Relaxed structures: Co2N

Shear strain was applied to Co2N between [001] and [100]. The strain is the decrease of the right angle between them, in hundredths of a radian. Only the atoms relaxed in the strained cells.

Co2N (Pnnm), relaxed in MS-PBEl (VASP):
{"group": "Pnnm", "cell": {"a": 4.122, "b": 4.667, "c": 2.779}, "sites": [["Co", "4g", 0.2461, 0.8338, 0.5], ["N", "2a", 0, 0, 0]]}

Co2N (Pnnm), relaxed in vdW-DF-C09 (SIESTA):
{"group": "Pnnm", "cell": {"a": 4.234, "b": 4.523, "c": 2.804}, "sites": [["Co", "4g", 0.2354, 0.8268, 0.5], ["N", "2a", 0, 0, 0]]}

Co2N (Pnnm), +1.8% shear strain between [001] and [100], relaxed in r2SCAN (our DFT code):
{"group": "P2_1/c", "cell": {"a": 2.788, "b": 4.553, "c": 5.001, "beta": 122.85}, "sites": [["Co", "4e", 0.2685, 0.6726, 0.2651], ["N", "2a", 0, 0, 0]]}

Co2N (Pnnm), +1.8% shear strain between [001] and [100], relaxed in PBEsol (our DFT code):
{"group": "P2_1/c", "cell": {"a": 2.792, "b": 4.485, "c": 5.02, "beta": 122.76}, "sites": [["Co", "4e", 0.2727, 0.6751, 0.2695], ["N", "2a", 0, 0, 0]]}

Co2N (Pnnm), +1.8% shear strain between [001] and [100], relaxed in LDA (VASP):
{"group": "P2_1/c", "cell": {"a": 2.778, "b": 4.453, "c": 4.978, "beta": 122.88}, "sites": [["Co", "4e", 0.272, 0.674, 0.2685], ["N", "2a", 0, 0, 0]]}

Co2N (Pnnm), +1.8% shear strain between [001] and [100], relaxed in r2SCAN+rVV10 (our DFT code):
{"group": "P2_1/c", "cell": {"a": 2.78, "b": 4.543, "c": 4.986, "beta": 122.85}, "sites": [["Co", "4e", 0.2673, 0.672, 0.2637], ["N", "2a", 0, 0, 0]]}

Co2N (Pnnm), +1.8% shear strain between [001] and [100], relaxed in MS-PBEl (VASP):
{"group": "P2_1/c", "cell": {"a": 2.779, "b": 4.667, "c": 4.93, "beta": 123.28}, "sites": [["Co", "4e", 0.2586, 0.6661, 0.254], ["N", "2a", 0, 0, 0]]}

Co2N (Pnnm), +1.8% shear strain between [001] and [100], relaxed in HSE06 (our DFT code):
{"group": "P2_1/c", "cell": {"a": 2.741, "b": 4.669, "c": 4.87, "beta": 123.22}, "sites": [["Co", "4e", 0.2602, 0.6659, 0.2558], ["N", "2a", 0, 0, 0]]}

Co2N (Pnnm), +3.6% shear strain between [001] and [100], relaxed in r2SCAN (our DFT code):
{"group": "P2_1/c", "cell": {"a": 2.789, "b": 4.553, "c": 4.96, "beta": 122.13}, "sites": [["Co", "4e", 0.2717, 0.6722, 0.2648], ["N", "2a", 0, 0, 0]]}

Co2N (Pnnm), +3.6% shear strain between [001] and [100], relaxed in PBEsol (our DFT code):
{"group": "P2_1/c", "cell": {"a": 2.793, "b": 4.485, "c": 4.978, "beta": 122.04}, "sites": [["Co", "4e", 0.2755, 0.6747, 0.2691], ["N", "2a", 0, 0, 0]]}

Co2N (Pnnm), +3.6% shear strain between [001] and [100], relaxed in LDA (VASP):
{"group": "P2_1/c", "cell": {"a": 2.778, "b": 4.453, "c": 4.937, "beta": 122.16}, "sites": [["Co", "4e", 0.2751, 0.6736, 0.2681], ["N", "2a", 0, 0, 0]]}

Co2N (Pnnm), +3.6% shear strain between [001] and [100], relaxed in r2SCAN+rVV10 (our DFT code):
{"group": "P2_1/c", "cell": {"a": 2.78, "b": 4.543, "c": 4.944, "beta": 122.13}, "sites": [["Co", "4e", 0.2706, 0.6716, 0.2634], ["N", "2a", 0, 0, 0]]}

Co2N (Pnnm), +3.6% shear strain between [001] and [100], relaxed in MS-PBEl (VASP):
{"group": "P2_1/c", "cell": {"a": 2.779, "b": 4.667, "c": 4.889, "beta": 122.56}, "sites": [["Co", "4e", 0.2632, 0.6657, 0.2537], ["N", "2a", 0, 0, 0]]}

Co2N (Pnnm), +3.6% shear strain between [001] and [100], relaxed in HSE06 (our DFT code):
{"group": "P2_1/c", "cell": {"a": 2.741, "b": 4.669, "c": 4.829, "beta": 122.5}, "sites": [["Co", "4e", 0.2643, 0.6656, 0.2555], ["N", "2a", 0, 0, 0]]}

Co2N (Pnnm), +5.4% shear strain between [001] and [100], relaxed in r2SCAN (our DFT code):
{"group": "P2_1/c", "cell": {"a": 2.789, "b": 4.553, "c": 4.918, "beta": 121.4}, "sites": [["Co", "4e", 0.2748, 0.6715, 0.2643], ["N", "2a", 0, 0, 0]]}

Co2N (Pnnm), +5.4% shear strain between [001] and [100], relaxed in PBEsol (our DFT code):
{"group": "P2_1/c", "cell": {"a": 2.793, "b": 4.485, "c": 4.936, "beta": 121.31}, "sites": [["Co", "4e", 0.2781, 0.6739, 0.2684], ["N", "2a", 0, 0, 0]]}

Co2N (Pnnm), +5.4% shear strain between [001] and [100], relaxed in LDA (VASP):
{"group": "P2_1/c", "cell": {"a": 2.779, "b": 4.453, "c": 4.895, "beta": 121.43}, "sites": [["Co", "4e", 0.278, 0.6728, 0.2674], ["N", "2a", 0, 0, 0]]}

Co2N (Pnnm), +5.4% shear strain between [001] and [100], relaxed in r2SCAN+rVV10 (our DFT code):
{"group": "P2_1/c", "cell": {"a": 2.781, "b": 4.543, "c": 4.903, "beta": 121.4}, "sites": [["Co", "4e", 0.2737, 0.6709, 0.2628], ["N", "2a", 0, 0, 0]]}

Co2N (Pnnm), +5.4% shear strain between [001] and [100], relaxed in MS-PBEl (VASP):
{"group": "P2_1/c", "cell": {"a": 2.78, "b": 4.667, "c": 4.847, "beta": 121.84}, "sites": [["Co", "4e", 0.2678, 0.6652, 0.2532], ["N", "2a", 0, 0, 0]]}

Co2N (Pnnm), +5.4% shear strain between [001] and [100], relaxed in HSE06 (our DFT code):
{"group": "P2_1/c", "cell": {"a": 2.742, "b": 4.669, "c": 4.788, "beta": 121.78}, "sites": [["Co", "4e", 0.2683, 0.6651, 0.2551], ["N", "2a", 0, 0, 0]]}

Co2N (Pnnm), +5.4% shear strain between [001] and [100], relaxed in vdW-DF-C09 (SIESTA):
{"group": "P2_1/c", "cell": {"a": 2.805, "b": 4.523, "c": 4.952, "beta": 121.35}, "sites": [["Co", "4e", 0.2739, 0.6712, 0.2629], ["N", "2a", 0, 0, 0]]}
